Relaxed structures: CdO

Films of CdO with (110) faces were cut to different thicknesses. Each has the bulk's composition, and bare surfaces. The in-plane lattice was held at the bulk's, and all atoms relaxed.

The (110) surface of CdO (Fm-3m), 5.0 Å film, relaxed in PBEsol (VASP):
6
Lattice="3.3284 0 0 0 4.707 0 0 0 16.3278" pbc="T T F"
O 1.664 0 6.593
Cd 1.664 2.354 6.563
Cd 0 0 8.164
O 0 2.354 8.164
O 1.664 0 9.735
Cd 1.664 2.354 9.764

The (110) surface of CdO (Fm-3m), 6.7 Å film, relaxed in PBEsol (VASP):
8
Lattice="3.3284 0 0 0 4.707 0 0 0 17.9917" pbc="T T F"
O 1.664 0 6.579
Cd 1.664 2.354 6.599
Cd 0 0 8.081
O 0 2.354 8.129
O 1.664 0 9.863
Cd 1.664 2.354 9.91
Cd 0 0 11.392
O 0 2.354 11.412

The (110) surface of CdO (Fm-3m), 8.3 Å film, relaxed in PBEsol (VASP):
10
Lattice="3.3284 0 0 0 4.707 0 0 0 19.6556" pbc="T T F"
O 1.664 0 6.59
Cd 1.664 2.354 6.581
Cd 0 0 8.117
O 0 2.354 8.143
O 1.664 0 9.828
Cd 1.664 2.354 9.828
Cd 0 0 11.538
O 0 2.354 11.512
O 1.664 0 13.066
Cd 1.664 2.354 13.075

The (110) surface of CdO (Fm-3m), 10.0 Å film, relaxed in PBEsol (VASP):
12
Lattice="3.3284 0 0 0 4.707 0 0 0 21.3195" pbc="T T F"
O 1.664 0 6.581
Cd 1.664 2.354 6.586
Cd 0 0 8.101
O 0 2.354 8.134
O 1.664 0 9.844
Cd 1.664 2.354 9.856
Cd 0 0 11.464
O 0 2.354 11.476
O 1.664 0 13.185
Cd 1.664 2.354 13.219
Cd 0 0 14.734
O 0 2.354 14.738
